Monoclinic Si8C3Ge5 from first principles

The starting structure is that of Si (P6_3/mmc), with 5/16 of the Si replaced by Ge and 3/16 of the Si replaced by C in one ordered arrangement.

r2SCAN: meta-GGA DFT (VASP), gave the structure
PBEsol: plane-wave DFT (GPAW), relaxed for itself

Computing times, on virtual CPUs of a shared Intel Xeon server
Method | k-points | One run
r2SCAN (VASP) | 6×9×3 | not given
r2SCAN (GPAW) | 6×9×3 | 3.2 min on 8 CPUs
PBEsol (GPAW) | 6×9×3 | 2 min on 8 CPUs
SCAN (GPAW) | 6×9×3 | 3.8 min on 8 CPUs
One run is the wall time to compute the 16-atom cell from scratch, at fixed geometry with those k-points, plus any analysis of its bands, orbitals and charges, which differs between methods.

A machine-learned potential finds that this structure, once disturbed, distorts and gains at least 139 meV per atom. The formation energy's elemental references include diamond-cubic C. The density of states is a broadened average over interpolated bands, and can be 20% or more from the value at the Fermi level itself. The k-mesh alone can make changes of about 3% in the density of states, so its trend here is hardly resolved.

The crystal is monoclinic (Pm). Its primitive cell in extended XYZ format, in Å:
16
Lattice="5.9728 0 -0.011 0 3.6716 0 -0.0233 0 12.5854" pbc="T T T"
C 2.652 0 8.093
C 3.351 1.836 7.391
C 3.378 0 4.48
Si 5.592 0 10.222
Si 3.296 0 9.892
Si 5.36 1.836 7.411
Si 0.665 0 8.195
Si 5.279 0 4.327
Si 0.295 1.836 5.304
Si 5.691 1.836 1.095
Si 0.33 0 2.293
Ge 2.649 1.836 11.282
Ge 0.286 1.836 11.466
Ge 2.74 1.836 5.448
Ge 2.659 0 2.573
Ge 3.37 1.836 1.122

Property | Method and value
Formation energy (eV/atom) | r2SCAN gives 0.478, PBEsol gives 0.469
Volume per atom (Å³) | r2SCAN gives 17.25, PBEsol gives 17.09
Density of states within 0.4 eV of E_F (states/eV per atom) | r2SCAN gives 0.11, PBEsol gives 0.16

It has no band gap in r2SCAN, and the states at the Fermi level are mainly Si p and Ge p. The tight-binding model GFN1-xTB disagrees on the volume per atom, giving 18.65 Å³.

At 0 K, the machine-learned potential PET-OMat-S finds it unstable, with imaginary vibration at the zone centre (down to 561i cm⁻¹). In r2SCAN it is unstable against its elements.